Relaxed structures: BeSnPAs

In BeSnPAs, every As atom was replaced by Sb or Bi. Each began in the structure of BeSnPAs, and the atoms and the lattice relaxed within its symmetry.

BeSnPAs (Cc), relaxed in r2SCAN (our DFT code):
{"group": "Cc", "cell": {"a": 7.793, "b": 7.793, "c": 6.755, "beta": 124.96}, "sites": [["As", "4a", 0.1453, 0.3481, 0.2503], ["Be", "4a", 0.4993, 0.3839, 0.4999], ["P", "4a", 0.0929, 0.0999, 0.7498], ["Sn", "4a", 0.4872, 0.1289, 0]]}

BeSnPAs (Cc), relaxed in PBEsol (our DFT code):
{"group": "Cc", "cell": {"a": 7.745, "b": 7.745, "c": 6.722, "beta": 124.92}, "sites": [["As", "4a", 0.1473, 0.3459, 0.2504], ["Be", "4a", 0.4994, 0.3844, 0.4999], ["P", "4a", 0.091, 0.0983, 0.7497], ["Sn", "4a", 0.487, 0.1289, 0]]}

BeSnPAs (Cc), relaxed in vdW-DF2 (VASP):
{"group": "Cc", "cell": {"a": 8.02, "b": 8.022, "c": 6.931, "beta": 124.86}, "sites": [["As", "4a", 0.1481, 0.345, 0.2505], ["Be", "4a", 0.0007, 0.1128, 0.9998], ["P", "4a", 0.0898, 0.0972, 0.7495], ["Sn", "4a", 0.4861, 0.129, 0.0002]]}

BeSnPAs (Cc), relaxed in PBE0 (VASP):
{"group": "Cc", "cell": {"a": 7.763, "b": 7.763, "c": 6.731, "beta": 124.96}, "sites": [["As", "4a", 0.1451, 0.3483, 0.2503], ["Be", "4a", 0.4993, 0.3837, 0.5], ["P", "4a", 0.0932, 0.1002, 0.7498], ["Sn", "4a", 0.4871, 0.1292, 0]]}

BeSnPSb (Cc), relaxed in PBEsol (our DFT code):
{"group": "Cc", "cell": {"a": 8.076, "b": 8.072, "c": 6.94, "beta": 125.0}, "sites": [["Be", "4a", 0.0125, 0.0998, 0.9995], ["P", "4a", 0.0909, 0.0982, 0.7481], ["Sb", "4a", 0.1485, 0.346, 0.2521], ["Sn", "4a", 0.4728, 0.1389, 0.0003]]}

BeSnPSb (Cc), relaxed in vdW-DF2 (VASP):
{"group": "Cc", "cell": {"a": 8.386, "b": 8.384, "c": 7.148, "beta": 124.75}, "sites": [["Be", "4a", 0.0132, 0.0966, 0.9991], ["P", "4a", 0.0898, 0.0965, 0.748], ["Sb", "4a", 0.1491, 0.3452, 0.252], ["Sn", "4a", 0.4726, 0.1383, 0.0009]]}

BeSnPSb (Cc), relaxed in PBE0 (VASP):
{"group": "Cc", "cell": {"a": 8.099, "b": 8.093, "c": 6.956, "beta": 125.0}, "sites": [["Be", "4a", 0.0119, 0.1007, 0.9997], ["P", "4a", 0.0934, 0.1004, 0.7487], ["Sb", "4a", 0.1464, 0.3483, 0.2516], ["Sn", "4a", 0.4731, 0.1393, 0]]}

BeSnPBi (Cc), relaxed in PBEsol (our DFT code):
{"group": "Cc", "cell": {"a": 8.204, "b": 8.216, "c": 7.016, "beta": 125.01}, "sites": [["Be", "4a", 0.0174, 0.0884, 0.9982], ["Bi", "4a", 0.1503, 0.3412, 0.2534], ["P", "4a", 0.0891, 0.0999, 0.7469], ["Sn", "4a", 0.4679, 0.1393, 0.0015]]}

BeSnPBi (Cc), relaxed in vdW-DF2 (VASP):
{"group": "Cc", "cell": {"a": 8.549, "b": 8.577, "c": 7.217, "beta": 124.73}, "sites": [["Be", "4a", 0.0193, 0.0835, 0.997], ["Bi", "4a", 0.15, 0.3409, 0.2533], ["P", "4a", 0.0875, 0.0967, 0.7462], ["Sn", "4a", 0.4679, 0.1392, 0.0034]]}

BeSnPSb (Cc), held on the lattice of BeSnPAs, relaxed in r2SCAN (our DFT code):
{"group": "Cc", "cell": {"a": 7.793, "b": 7.793, "c": 6.755, "beta": 124.96}, "sites": [["Be", "4a", 0.0128, 0.0999, 0.9997], ["P", "4a", 0.0891, 0.0967, 0.7478], ["Sb", "4a", 0.1503, 0.3446, 0.2524], ["Sn", "4a", 0.4726, 0.1392, 0.0001]]}

BeSnPSb (Cc), held on the lattice of BeSnPAs, relaxed in PBEsol (our DFT code):
{"group": "Cc", "cell": {"a": 7.745, "b": 7.745, "c": 6.722, "beta": 124.93}, "sites": [["Be", "4a", 0.0133, 0.0987, 0.9995], ["P", "4a", 0.0866, 0.0956, 0.7468], ["Sb", "4a", 0.1526, 0.3415, 0.2533], ["Sn", "4a", 0.4722, 0.138, 0.0003]]}

BeSnPSb (Cc), held on the lattice of BeSnPAs, relaxed in vdW-DF2 (VASP):
{"group": "Cc", "cell": {"a": 8.02, "b": 8.021, "c": 6.931, "beta": 124.86}, "sites": [["Be", "4a", 0.0132, 0.0972, 0.999], ["P", "4a", 0.0873, 0.0946, 0.7475], ["Sb", "4a", 0.1518, 0.3423, 0.2526], ["Sn", "4a", 0.4725, 0.1385, 0.0009]]}

BeSnPSb (Cc), held on the lattice of BeSnPAs, relaxed in HSE06 (our DFT code):
{"group": "Cc", "cell": {"a": 7.774, "b": 7.773, "c": 6.739, "beta": 124.97}, "sites": [["Be", "4a", 0.0125, 0.1002, 0.9997], ["P", "4a", 0.0892, 0.0968, 0.7479], ["Sb", "4a", 0.1503, 0.3445, 0.2523], ["Sn", "4a", 0.4726, 0.1392, 0.0001]]}
